Relaxed structures: Sc2InN3

Shear strain was applied to Sc2InN3 between [0001] and [1-100]. The strain is the decrease of the right angle between them, in hundredths of a radian. Indices refer to the conventional cell of the ordered crystal (P-3m1). On the cubic axes of the simpler crystal in which Sc and In aren't told apart, [0001] is of the type <111> and [1-100] is of the type <211>. Only the atoms relaxed in the strained cells.

Sc2InN3 (P-3m1), +1.2% shear strain between [0001] and [1-100], relaxed in PBE (VASP):
{"group": "C2/m", "cell": {"a": 5.622, "b": 3.246, "c": 15.819, "beta": 90.69}, "sites": [["In", "4i", 0.1672, 0.5, 0.4127], ["N", "2a", 0, 0, 0], ["N", "2c", 0, 0, 0.5], ["N", "4i", 0.1645, 0.5, 0.675], ["N", "4i", 0.1678, 0.5, 0.1638], ["Sc", "4i", 0.0018, 0, 0.2461], ["Sc", "4i", 0.166, 0.5, 0.9181]]}

Sc2InN3 (P-3m1), +2.4% shear strain between [0001] and [1-100], relaxed in PBE (VASP):
{"group": "C2/m", "cell": {"a": 5.623, "b": 3.246, "c": 15.819, "beta": 91.38}, "sites": [["In", "4i", 0.1679, 0.5, 0.4127], ["N", "2a", 0, 0, 0], ["N", "2c", 0, 0, 0.5], ["N", "4i", 0.1622, 0.5, 0.6751], ["N", "4i", 0.1691, 0.5, 0.1638], ["Sc", "4i", 0.0037, 0, 0.246], ["Sc", "4i", 0.1654, 0.5, 0.9181]]}

Sc2InN3 (P-3m1), +3.6% shear strain between [0001] and [1-100], relaxed in PBE (VASP):
{"group": "C2/m", "cell": {"a": 5.623, "b": 3.246, "c": 15.821, "beta": 92.06}, "sites": [["In", "4i", 0.1686, 0.5, 0.4127], ["N", "2a", 0, 0, 0], ["N", "2c", 0, 0, 0.5], ["N", "4i", 0.16, 0.5, 0.6751], ["N", "4i", 0.1703, 0.5, 0.1638], ["Sc", "4i", 0.0055, 0, 0.246], ["Sc", "4i", 0.1647, 0.5, 0.9181]]}
